Computed properties of SrNi2Cu3 (P6/mmm)

SrNi2Cu3 was modelled from SrNi2Zn3 (P6/mmm) by replacing Zn by Cu.

Structure relaxed by r2SCAN in our DFT code. Relaxed separately: PBEsol (our DFT code).

Computing times, on virtual CPUs of a shared AMD EPYC server
Method | k-points | One run
r2SCAN (our DFT code) | 8×8×10 | 42 s on 1 CPU
PBEsol (our DFT code) | 8×8×10 | 29 s on 1 CPU
MS0 (VASP) | 8×8×10 | not given
LAK (VASP) | 8×8×10 | not given
HSE06 (our DFT code) | 7×7×8 | 44 s on 6 CPUs
HISS (our DFT code) | 7×7×8 | 41 s on 6 CPUs
One run is the wall time to compute the 6-atom cell from scratch, at fixed geometry with those k-points, plus any analysis of its bands, orbitals and charges, which differs between methods.

The properties listed below are for a state with no moment on Ni. The plasma energy is the unscreened one, from the bands' slopes on the Fermi surface, which was sampled on a fine grid of its own, and not on the k-mesh. It is not the plasmon's energy, which is shifted by transitions between bands. Among metals that have been measured, Drude fits to optical data mostly come within 10% of such values for simple and noble metals. They are up to about 40% lower for transition metals and their compounds, and lower still for strongly correlated ones. The mean over directions is a root mean square. The product ρλ of resistivity and mean free path follows from the Fermi surface alone, which was sampled on a fine grid of its own, and not on the k-mesh. It assumes one mean free path λ for all electrons, and gives neither ρ nor λ by itself. The smaller it is, the less resistivity a thin film's or wire's surfaces add. As a guide to real films it is rough: among metals that have been measured, fits to resistivity against thickness match it for some, and are larger for most, at times tenfold. The mean over directions is a harmonic one.

Formation energy (eV/atom): r2SCAN gives −0.007, PBEsol gives −0.027
Volume per atom (Å³): r2SCAN gives 14.84, PBEsol gives 14.54
Drude plasma energy (mean over directions), in eV: r2SCAN gives 4.35, PBEsol gives 4.29
Resistivity times mean free path, ρλ (mean over directions), in 10⁻¹⁶ Ω m²: r2SCAN gives 13.6, PBEsol gives 13.2

It has no band gap in r2SCAN. It has none in HSE06 or HISS either. Local-orbital BLYP in the program SIESTA disagrees on the volume per atom, giving 16.21 Å³.

At 0 K, PBEsol finds an imaginary vibration in a supercell of 96 atoms, which may only come from too few k-points.

data_SrNi2Cu3
_symmetry_space_group_name_H-M 'P6/mmm'
_symmetry_Int_Tables_number 191
_cell_length_a 5.105
_cell_length_b 5.105
_cell_length_c 3.945
_cell_angle_alpha 90
_cell_angle_beta 90
_cell_angle_gamma 120
loop_
_atom_site_label
_atom_site_fract_x
_atom_site_fract_y
_atom_site_fract_z
Ni1 0.3333 0.6667 0
Cu1 0 0.5 0.5
Sr1 0 0 0